Relaxed structures: YbCoIn5

One point defect at a time was put into YbCoIn5: In vacancy (12-fold site); In vacancy (11-fold site); In-on-Yb antisite. The perfect cell has 28 atoms. Its lattice was held, and the atoms relaxed.

A neutral In vacancy (12-fold site) in YbCoIn5 (P4/mmm), 28-atom cell, relaxed in r2SCAN:
{"group": "I4/mmm", "cell": {"a": 9.073, "c": 14.898}, "sites": [["Co", "8f", 0.25, 0.25, 0.25], ["In", "2a", 0, 0, 0], ["In", "4c", 0, 0.5, 0], ["In", "16n", 0, 0.243, 0.3487], ["In", "16n", 0, 0.2517, 0.1545], ["Yb", "8h", 0.2499, 0.2499, 0]]}

A neutral In vacancy (12-fold site) in YbCoIn5 (P4/mmm), 28-atom cell, relaxed in PBEsol:
{"group": "I4/mmm", "cell": {"a": 8.994, "c": 14.785}, "sites": [["Co", "8f", 0.25, 0.25, 0.25], ["In", "2a", 0, 0, 0], ["In", "4c", 0, 0.5, 0], ["In", "16n", 0, 0.243, 0.3493], ["In", "16n", 0, 0.2516, 0.154], ["Yb", "8h", 0.2498, 0.2498, 0]]}

A neutral In vacancy (11-fold site) in YbCoIn5 (P4/mmm), 28-atom cell, relaxed in r2SCAN:
{"group": "Immm", "cell": {"a": 9.073, "b": 9.073, "c": 14.898}, "sites": [["Co", "4e", 0.2304, 0.5, 0.5], ["Co", "4f", 0.2484, 0, 0.5], ["In", "2a", 0, 0, 0], ["In", "4i", 0, 0, 0.4021], ["In", "4j", 0, 0.5, 0.0962], ["In", "4j", 0, 0.5, 0.3978], ["In", "8l", 0, 0.2464, 0.2472], ["In", "16o", 0.2451, 0.2445, 0.097], ["Yb", "8m", 0.2499, 0, 0.2515]]}

A neutral In vacancy (11-fold site) in YbCoIn5 (P4/mmm), 28-atom cell, relaxed in PBEsol:
{"group": "Immm", "cell": {"a": 8.994, "b": 8.994, "c": 14.785}, "sites": [["Co", "4e", 0.2289, 0.5, 0.5], ["Co", "4f", 0.2483, 0, 0.5], ["In", "2a", 0, 0, 0], ["In", "4i", 0, 0, 0.4017], ["In", "4j", 0, 0.5, 0.0967], ["In", "4j", 0, 0.5, 0.3966], ["In", "8l", 0, 0.246, 0.2469], ["In", "16o", 0.2451, 0.2446, 0.0975], ["Yb", "8m", 0.2495, 0, 0.2514]]}

A neutral In-on-Yb antisite in YbCoIn5 (P4/mmm), 28-atom cell, relaxed in r2SCAN:
{"group": "I4/mmm", "cell": {"a": 9.073, "c": 14.898}, "sites": [["Co", "4d", 0, 0.5, 0.25], ["Co", "4e", 0, 0, 0.2571], ["In", "2a", 0, 0, 0], ["In", "8h", 0.2478, 0.2478, 0], ["In", "16n", 0, 0.2478, 0.1559], ["In", "16n", 0, 0.2527, 0.3493], ["Yb", "2b", 0, 0, 0.5], ["Yb", "4c", 0, 0.5, 0]]}

A neutral In-on-Yb antisite in YbCoIn5 (P4/mmm), 28-atom cell, relaxed in PBEsol:
{"group": "I4/mmm", "cell": {"a": 8.994, "c": 14.785}, "sites": [["Co", "4d", 0, 0.5, 0.25], ["Co", "4e", 0, 0, 0.2566], ["In", "2a", 0, 0, 0], ["In", "8h", 0.2485, 0.2485, 0], ["In", "16n", 0, 0.2481, 0.1554], ["In", "16n", 0, 0.2524, 0.3496], ["Yb", "2b", 0, 0, 0.5], ["Yb", "4c", 0, 0.5, 0]]}
